Computed properties of Ba2SrTaO6 (C2/m)

The starting structure is a calculated one from the Alexandria database (agm002175254).

We optimised the atoms and lattice with plane-wave r2SCAN in our DFT code, keeping the symmetry. We then ran the hybrid HSE06 (our DFT code) on the result. For comparison we relaxed it with PBEsol (our DFT code).

Computing times, on virtual CPUs of a shared AMD EPYC server
Method | k-points | One run
r2SCAN (our DFT code) | 6×6×6 | 69 s on 1 CPU
r2SCAN (VASP) | 6×6×6 | not given
PBEsol (our DFT code) | 6×6×6 | 52 s on 1 CPU
r2SCAN (our DFT code, second run) | 6×6×6 | 43 s on 1 CPU
HSE06 (our DFT code) | 6×6×6 | 1.9 min on 4 CPUs
HISS (our DFT code) | 6×6×6 | 93 s on 4 CPUs
One run is the wall time to compute the 10-atom cell from scratch, at fixed geometry with those k-points, plus any analysis of its bands, orbitals and charges, which differs between methods.

HSE06 tends to make a metal's bands too wide and its moments too large, so a GGA is often nearer to measurement. The density of states is a broadened average over interpolated bands, and can be 20% or more from the value at the Fermi level itself.

The crystal is monoclinic (C2/m). Its primitive cell in JSON:
{"lattice_angstrom": [[5.2716, -3.0446, -0.0068], [5.2716, 3.0446, -0.0068], [-3.5257, 0.0, 5.1077]], "species": ["O", "O", "O", "O", "O", "O", "Sr", "Ba", "Ba", "Ta"], "fractional": [[0.2792, 0.2792, 0.1959], [0.7208, 0.7208, 0.8041], [0.777, 0.3183, 0.3276], [0.223, 0.6817, 0.6724], [0.6817, 0.223, 0.6724], [0.3183, 0.777, 0.3276], [0.0, 0.0, 0.0], [0.2461, 0.2461, 0.7364], [0.7539, 0.7539, 0.2636], [0.5, 0.5, 0.5]]}

Property | Method and value
Formation energy (eV/atom) | r2SCAN gives −2.981, PBEsol gives −2.810
Volume per atom (Å³) | r2SCAN gives 16.38, PBEsol gives 16.02
Bulk modulus (GPa) | PBEsol gives 101
Density of states at E_F (states/eV per atom) | r2SCAN gives 1.06, HSE06 gives 0.74, PBEsol gives 1.06
Shear modulus (GPa) | PBEsol gives 35

It has no band gap in r2SCAN, and the states at the Fermi level are mainly O p. It has none in HSE06 or HISS either.

At 0 K, PBEsol finds no imaginary vibration at the zone centre, though the machine-learned potential SevenNet-0 finds it unstable, with imaginary vibration in a supercell of 80 atoms (down to 30i cm⁻¹).